Trigonal MgHfF6 from first principles

This crystal was built from MgTiF6 (P-31c) by replacing Ti by Hf.

How was it computed?
r2SCAN: meta-GGA DFT (VASP), gave the structure
HSE06: hybrid DFT (VASP), at the r2SCAN geometry
PBEsol: plane-wave DFT (GPAW), relaxed for itself
SevenNet-0: machine-learned potential, relaxed for itself

Computing times, on virtual CPUs of a shared AMD EPYC server
Method | k-points | One run
r2SCAN (VASP) | 6×6×3 | not given
PBEsol (GPAW) | 6×6×3 | 5.6 min on 2 CPUs
SCAN (VASP) | 6×6×3 | not given
MVS (VASP) | 6×6×3 | not given
HSE06 (VASP) | 3×3×2 | not given
MN12-SX (VASP) | 3×3×2 | not given
HSE06+BSE (VASP) | 4×4×2 | not given
SevenNet-0 | n/a | under 1 s on 1 CPU
One run is the wall time to compute the 16-atom cell from scratch, at fixed geometry with those k-points, plus any analysis of its bands, orbitals and charges, which differs between methods. The time of a method with +BSE in its name includes its semilocal bands and screening, but not the run whose gap it borrows.

Optical values are for the mean permittivity over polarisations, from direct transitions, broadened by 0.1 eV or more, and lack excitons, local fields and phonons. They have a k-mesh of their own (8×8×4), which can leave them a few per cent off. For HSE06 they come from the transitions of r2SCAN, all moved by the difference between the direct gaps, which can jump by a few tenths of an eV where that gap changes its k-point or its bands. The onset of absorption is not the band gap. In tests on known crystals, it was typically 23% too low in PBEsol and 8% too low in r2SCAN, but 9% too high with the hybrid HSE06. In tests on transparent crystals, the index at 589 nm was typically 11% too high in PBEsol and 6% too high in r2SCAN, and 3 or 4% off with the hybrid HSE06.

Where are the atoms?
Trigonal, P-31c (No. 163), with a = 5.064 Å, c = 9.444 Å
F 12i (0.0418, 0.3377, 0.124)
Mg 2c (1/3, 2/3, 1/4)
Hf 2b (0, 0, 0)

Hf has 6 F at 1.99 Å; Mg has 6 F at 1.98 Å.

What is known of its stability?
At 0 K, SevenNet-0 finds no imaginary vibration in a supercell of 64 atoms.

What does the calculation predict?
Band gap (eV): r2SCAN gives 8.54, HSE06 gives 10.12, PBEsol gives 7.65
Formation energy (eV/atom): r2SCAN gives −4.045, PBEsol gives −3.668, SevenNet-0 gives −3.706
Volume per atom (Å³): r2SCAN gives 13.11, PBEsol gives 13.71, SevenNet-0 gives 14.44
Onset of strong absorption (10 per μm), in eV: r2SCAN gives 8.65, HSE06 gives 10.21, PBEsol gives 7.76
Reflectance at 589 nm (%): r2SCAN gives 3.5, HSE06 gives 3.0, PBEsol gives 3.8
Refractive index at 589 nm: r2SCAN gives 1.46, HSE06 gives 1.42, PBEsol gives 1.48
Bulk modulus (GPa): SevenNet-0 gives 32
Harmonic-mean electron mass (m_e): r2SCAN gives 4.601

In r2SCAN the gap is nearly direct; the valence edge is mainly F p; the conduction edge is mainly Hf d. Excitons were added by the Bethe-Salpeter equation (HSE06+BSE, in VASP), on PBEsol bands moved rigidly to the gap of HSE06. In tests, such excitons' binding energies lay up to 35% above those of published calculations. The ions are held still. In a polar crystal their screening weakens the real binding, at times severalfold if it is well under 1 eV. The equation's k-mesh and limited bands can put its refractive index 5% off, or 10% near the absorption edge. HSE06's gap is often 1 to 3 eV too narrow in a wide-gap crystal, and about 1 eV in a thin film, which puts the excitons too low by as much, and an index up to 15% too high. In HSE06+BSE, the lowest direct exciton's binding energy is 3.49 eV, the lowest bright exciton's energy is 7.37 eV, the onset of strong absorption is 7.50 eV and the mean refractive index at 589 nm is 1.51. The binding energy counts from the smallest direct gap, and that exciton is dark or weak.

What has been measured?
A sample of this composition has been made, with a cell that fits Fm-3m (Keerthisinghe et al., 2023).